Relaxed structures: C20H14N2O2

In C20H14N2O2, every N atom was replaced by P, As or Bi. Each began in the structure of C20H14N2O2, and the atoms and the lattice relaxed within its symmetry.

C20H14P2O2 (P-1), unstable to distortion according to a learned potential, relaxed in rVV10:
{"group": "P-1", "cell": {"a": 7.548, "b": 8.968, "c": 12.687, "alpha": 102.93, "beta": 94.08, "gamma": 110.58}, "sites": [["C", "2i", 0.0269, 0.8413, 0.2836], ["C", "2i", 0.0766, 0.4473, 0.8359], ["C", "2i", 0.0796, 0.2927, 0.8127], ["C", "2i", 0.1445, 0.8246, 0.3696], ["C", "2i", 0.1479, 0.1657, 0.4083], ["C", "2i", 0.1552, 0.3315, 0.4371], ["C", "2i", 0.1674, 0.7363, 0.9433], ["C", "2i", 0.1795, 0.5808, 0.933], ["C", "2i", 0.2514, 0.9522, 0.4594], ["C", "2i", 0.2607, 0.1186, 0.4809], ["C", "2i", 0.2661, 0.4436, 0.5336], ["C", "2i", 0.27, 0.8754, 0.0336], ["C", "2i", 0.2953, 0.5643, 0.0201], ["C", "2i", 0.3787, 0.2385, 0.5766], ["C", "2i", 0.3795, 0.3971, 0.6025], ["C", "2i", 0.3878, 0.8544, 0.1186], ["C", "2i", 0.395, 0.6951, 0.1095], ["C", "2i", 0.403, 0.1968, 0.1526], ["C", "2i", 0.4936, 0.8515, 0.7741], ["C", "2i", 0.4982, 0.9883, 0.21], ["H", "2i", 0.005, 0.3157, 0.2981], ["H", "2i", 0.0111, 0.5242, 0.2225], ["H", "2i", 0.0644, 0.8646, 0.8669], ["H", "2i", 0.149, 0.703, 0.3654], ["H", "2i", 0.1655, 0.2613, 0.8709], ["H", "2i", 0.2646, 0.5677, 0.553], ["H", "2i", 0.305, 0.4446, 0.0152], ["H", "2i", 0.3364, 0.9253, 0.5205], ["H", "2i", 0.4012, 0.7581, 0.7013], ["H", "2i", 0.4141, 0.0376, 0.73], ["H", "2i", 0.4169, 0.3256, 0.171], ["H", "2i", 0.4685, 0.2035, 0.6295], ["H", "2i", 0.4704, 0.488, 0.6763], ["H", "2i", 0.4843, 0.6794, 0.1744], ["O", "2i", 0.0507, 0.7491, 0.8602], ["O", "2i", 0.0514, 0.3878, 0.3734], ["P", "2i", 0.0028, 0.974, 0.7137], ["P", "2i", 0.2521, 0.0689, 0.033]]}
